Relaxed structures: WN

In WN, every N atom was replaced by C or P. Each began in the structure of WN, and the atoms and the lattice relaxed within its symmetry.

WC (P-6m2), held on the lattice of WN, relaxed in PBE (VASP):
{"group": "P-6m2", "cell": {"a": 2.871, "c": 2.907}, "sites": [["C", "1e", "2/3", "1/3", 0], ["W", "1b", 0, 0, 0.5]]}
